Monoclinic Cu3CdGe4O8 from first principles

This crystal was derived from Mg3CdZn4O8 (Pm; itself made from MgZnO2 by substitution) by replacing Zn by Ge, then replacing Mg by Cu.

We optimised the atoms and lattice with plane-wave PBE, keeping the symmetry. We then ran r2SCAN+rVV10 on the result.

Computing times, on virtual CPUs of a shared Intel Xeon (Granite Rapids) server
Method | k-points | One run
PBE | 4×9×3 | 2.6 min on 2 CPUs
r2SCAN+rVV10 | 4×9×3 | 4.4 min on 2 CPUs
One run is the wall time to compute the 16-atom cell from scratch, at fixed geometry with those k-points, plus any analysis of its bands, orbitals and charges, which differs between methods.

The cell's proportions changed by 30% as it relaxed. A machine-learned potential finds that this structure, once disturbed, distorts and gains at least 9 meV per atom. The density of states is a broadened average over interpolated bands, and can be 20% or more from the value at the Fermi level itself.

The crystal is monoclinic (Pm). Its primitive cell in extended XYZ format, in Å:
16
Lattice="9.0004 0 -0.4101 0 -3.0366 0 -0.2631 0 -10.0787" pbc="T T T"
O 4.112 -1.518 -6.461
O 8.577 -1.518 -7.703
O 6.458 0 -5.882
O 0.114 0 -4.202
O 7.364 -1.518 -1.896
O 2.496 -1.518 -2.619
O 1.99 0 -7.725
O 6.31 0 -9.715
Cu 7.114 -1.518 -8.926
Cu 8.437 0 -6.361
Cu 0.948 -1.518 -3.564
Ge 1.075 -1.518 -8.593
Ge 2.9 0 -6.005
Ge 5.58 -1.518 -5.127
Ge 6.417 0 -1.482
Cd 3.99 0 -2.433

Method | Formation energy (eV/atom) | Volume per atom (Å³) | Density of states within 0.4 eV of E_F (states/eV per atom)
PBE | −0.770 | 17.24 | 0.46
r2SCAN+rVV10 | n/a | n/a | 0.42

It has no band gap in PBE, and the states at the Fermi level are mainly Cu d and O p. The machine-learned potential MACE-MPA-0 has no result, as it relaxes the crystal to another structure.